Relaxed structures: SrAl2HfO6

In SrAl2HfO6, every Sr atom was replaced by Mg, Ca, Ba or Pb. Each began in the structure of SrAl2HfO6, and the atoms and the lattice relaxed within its symmetry.

MgAl2HfO6 (P4/mmm), unstable to distortion according to a learned potential, relaxed in PBEsol (VASP):
{"group": "P4/mmm", "cell": {"a": 3.593, "c": 7.313}, "sites": [["Al", "2g", 0, 0, 0.2504], ["Hf", "1c", 0.5, 0.5, 0], ["Mg", "1d", 0.5, 0.5, 0.5], ["O", "1a", 0, 0, 0], ["O", "1b", 0, 0, 0.5], ["O", "4i", 0, 0.5, 0.2215]]}

CaAl2HfO6 (P4/mmm), unstable to distortion according to a learned potential, relaxed in PBEsol (VASP):
{"group": "P4/mmm", "cell": {"a": 3.631, "c": 7.319}, "sites": [["Al", "2g", 0, 0, 0.2486], ["Ca", "1d", 0.5, 0.5, 0.5], ["Hf", "1c", 0.5, 0.5, 0], ["O", "1a", 0, 0, 0], ["O", "1b", 0, 0, 0.5], ["O", "4i", 0, 0.5, 0.2194]]}

BaAl2HfO6 (P4/mmm), unstable to distortion according to a learned potential, relaxed in PBEsol (VASP):
{"group": "P4/mmm", "cell": {"a": 3.727, "c": 7.427}, "sites": [["Al", "2g", 0, 0, 0.242], ["Ba", "1d", 0.5, 0.5, 0.5], ["Hf", "1c", 0.5, 0.5, 0], ["O", "1a", 0, 0, 0], ["O", "1b", 0, 0, 0.5], ["O", "4i", 0, 0.5, 0.2108]]}

PbAl2HfO6 (P4/mmm), unstable to distortion according to a learned potential, relaxed in PBEsol (VASP):
{"group": "P4/mmm", "cell": {"a": 3.681, "c": 7.434}, "sites": [["Al", "2g", 0, 0, 0.2438], ["Hf", "1c", 0.5, 0.5, 0], ["O", "1a", 0, 0, 0], ["O", "1b", 0, 0, 0.5], ["O", "4i", 0, 0.5, 0.2123], ["Pb", "1d", 0.5, 0.5, 0.5]]}

CaAl2HfO6 (P4/mmm), held on the lattice of SrAl2HfO6, relaxed in PBEsol (VASP):
{"group": "P4/mmm", "cell": {"a": 3.671, "c": 7.358}, "sites": [["Al", "2g", 0, 0, 0.2477], ["Ca", "1d", 0.5, 0.5, 0.5], ["Hf", "1c", 0.5, 0.5, 0], ["O", "1a", 0, 0, 0], ["O", "1b", 0, 0, 0.5], ["O", "4i", 0, 0.5, 0.2185]]}
